Crystal record: MgEuCoAl3 (Pmma)

The starting structure is that of CeCoAl4 (Pmma), with Ce replaced by Eu, and the Al on one of its sites replaced by Mg.

Method
VASP relaxed the atoms and the lattice in PBE+U, with PBE PAW potentials (Mg, Al, Co, Eu), a 520 eV cutoff, Gaussian smearing of 0.1 eV, U = 6 eV on Eu f and 4×4×3 k-points along the computed cell's own vectors. The spins are collinear and spin–orbit coupling is left out, so no moment has an orbital part. An atom's moment is the part within a sphere round it, so the atoms' moments needn't add up to the cell's. In a test, a search of spin orders like the one below ended with antiparallel spins for three in four known antiferromagnets, and with parallel ones for seven in eight ferromagnets.

Computing times, on virtual CPUs of a shared Intel Xeon server
Method | k-points | Work | Runs | Total CPU time
PBE+U (VASP) | 4×4×3 | 1 cell of 24 atoms, relaxed | 9 | 37 h
A total includes any relaxation, mostly from another method's geometry, and further runs for band edges, spin states, other properties or references, whose cells and meshes can differ.

The PBE+U formation energy is against the pure elements, each relaxed by the same method, and has no fitted corrections. In a test on known compounds, such values lay typically 0.05 eV per atom from measured enthalpies, and over 0.18 in one case of ten. It doesn't show whether the crystal is stable against other compounds.

Results
Net spin moment of the 24-atom cell: PBE+U gives 0.00 μB
Formation energy: PBE+U gives −0.290 eV/atom
Volume: PBE+U gives 19.32 Å³ per atom

In PBE+U the state given has antiparallel spins that cancel, and no gap or one of under 0.1 eV. Its spins started with sizes of 7 μB on Eu. The cell was doubled to hold this order. The crystal was first relaxed from a start with the spin of Eu opposed to those of the 3d metals, and two other patterns of signs were then tried at that geometry. The lower lay 2 meV per atom of Eu below the first state, so it was relaxed in its turn and is the one given. The first had antiparallel spins that don't cancel, with a net moment of 27.85 μB for this cell. So small a difference leaves the true order open. The relaxation kept the symmetry of the atoms and their starting spins. Any distortions of under 0.02 Å were then averaged out.

Structure
The crystal is orthorhombic (Pmma). Its 24-atom cell in POSCAR format:
MgEuCoAl3
1.0
0 0 7.2951
7.5932 0 0
0 8.3697 0
Mg Al Co Eu
4 12 4 4
Direct
0.0508 0.75 0.25
0.9492 0.25 0.25
0.0508 0.75 0.75
0.9492 0.25 0.75
0.2915 0.0751 0.25
0.7085 0.9249 0.25
0.2915 0.4249 0.25
0.7085 0.5751 0.25
0 0.5 0
0 0 0
0.2915 0.0751 0.75
0.7085 0.9249 0.75
0.2915 0.4249 0.75
0.7085 0.5751 0.75
0 0.5 0.5
0 0 0.5
0.1915 0.25 0
0.8085 0.75 0
0.1915 0.25 0.5
0.8085 0.75 0.5
0.6029 0.25 0
0.3971 0.75 0
0.6029 0.25 0.5
0.3971 0.75 0.5

Spin moments in μB, in the same order of atoms:
PBE+U: 0.00 0.00 0.00 0.00 0.00 0.00 0.00 0.00 0.00 0.00 0.00 0.00 0.00 0.00 0.00 0.00 −0.04 0.04 0.04 −0.04 6.72 −6.72 −6.72 6.72